Relaxed structures: BaSr

Films of BaSr with (010) faces were cut to different thicknesses. Each has the bulk's composition, and bare surfaces. Indices refer to the conventional cell of the ordered crystal (Cmmm). On the cubic axes of the simpler crystal in which Sr and Ba aren't told apart, (010) is of the type {110}. The in-plane lattice was held at the bulk's, and all atoms relaxed.

BaSr (Cmmm), relaxed in PBEsol (Quantum ESPRESSO):
{"group": "Cmmm", "cell": {"a": 4.792, "b": 6.739, "c": 6.744}, "sites": [["Ba", "2a", 0, 0, 0], ["Sr", "2c", 0, 0.5, 0.5]]}

The (010) surface of BaSr (Cmmm), 6.7 Å film, relaxed in PBEsol (Quantum ESPRESSO):
4
Lattice="6.7437 0 0 0 4.7921 0 0 0 16.3618" pbc="T T F"
Ba 0 2.396 6.519
Sr 3.372 0 6.636
Sr 3.372 2.396 9.726
Ba 0 0 9.843

The (010) surface of BaSr (Cmmm), 10.1 Å film, relaxed in PBEsol (Quantum ESPRESSO):
6
Lattice="6.7437 0 0 0 4.7921 0 0 0 19.7237" pbc="T T F"
Ba 0 2.396 6.491
Sr 3.372 0 6.642
Ba 0 0 9.862
Sr 3.372 2.396 9.862
Sr 3.372 0 13.082
Ba 0 2.396 13.233

The (010) surface of BaSr (Cmmm), 13.4 Å film, relaxed in PBEsol (Quantum ESPRESSO):
8
Lattice="6.7437 0 0 0 4.7921 0 0 0 23.0855" pbc="T T F"
Ba 0 2.396 6.482
Sr 3.372 0 6.625
Ba 0 0 9.851
Sr 3.372 2.396 9.858
Sr 3.372 0 13.227
Ba 0 2.396 13.234
Sr 3.372 2.396 16.461
Ba 0 0 16.603

The (010) surface of BaSr (Cmmm), 16.8 Å film, relaxed in PBEsol (Quantum ESPRESSO):
10
Lattice="6.7437 0 0 0 4.7921 0 0 0 26.4473" pbc="T T F"
Ba 0 2.396 6.468
Sr 3.372 0 6.617
Ba 0 0 9.836
Sr 3.372 2.396 9.857
Sr 3.372 0 13.224
Ba 0 2.396 13.224
Ba 0 0 16.611
Sr 3.372 2.396 16.59
Sr 3.372 0 19.83
Ba 0 2.396 19.98
